Crystal record: Ge3SSe2 (Immm)

The starting structure is that of GeSe (Fm-3m), with 1/3 of the Se replaced by S in one ordered arrangement.

The geometry is from PBE (420 eV cutoff) under symmetry constraints. Values from the machine-learned potential PET-MAD-S 1.6 and r2SCAN follow a separate relaxation.

Computing times, on virtual CPUs of a shared Intel Xeon (Granite Rapids) server
Method | k-points | One run
PBE | 7×7×7 | 54 s on 1 CPU
r2SCAN | 7×7×7 | 94 s on 1 CPU
PET-MAD-S 1.6 | n/a | under 1 s on 1 CPU
One run is the wall time to compute the 6-atom cell from scratch, at fixed geometry with those k-points, plus any analysis of its bands, orbitals and charges, which differs between methods.

A machine-learned potential finds that this structure, once disturbed, distorts and gains at least 30 meV per atom. The formation energy's elemental references include the S8 molecule.

Property | PBE | PET-MAD-S 1.6 | r2SCAN
Formation energy (eV/atom) | −0.207 | −0.144 | −0.136
Volume per atom (Å³) | 21.83 | 21.59 | 21.33
Bulk modulus (GPa) | 59 | n/a | n/a
Shear modulus (GPa) | 44 | n/a | n/a
Debye temperature from elasticity (K) | 345 | n/a | n/a
Highest TO phonon at Γ (cm⁻¹) | 177 | 174 | n/a

It has no band gap in PBE.

The polar vibrations of monochalcogenides of Ge, Sn or Pb are sensitive to the pseudopotential, the basis and, with a narrow gap or none, the k-mesh. Under one functional, two programs can differ on them by tens of cm⁻¹, and even on whether the cell is stable, so a difference between methods needn't come from the functional. At 0 K, PBE finds it unstable, with imaginary vibration at the zone centre (down to 121i cm⁻¹).

The crystal is orthorhombic (Immm). Its primitive cell in JSON:
{"lattice_angstrom": [[-3.9495, 0.0, 0.0], [0.0, 5.5965, 0.0], [1.9748, -2.7983, -5.926]], "species": ["S", "Ge", "Ge", "Ge", "Se", "Se"], "fractional": [[0.5, 0.0, 0.0], [0.8402, 0.8402, 0.6805], [0.1598, 0.1598, 0.3195], [0.5, 0.5, 0.0], [0.8315, 0.3315, 0.663], [0.1685, 0.6685, 0.337]]}

Ge has 2 S at 2.74 to 2.80 and 4 Se at 2.80 to 2.84 Å.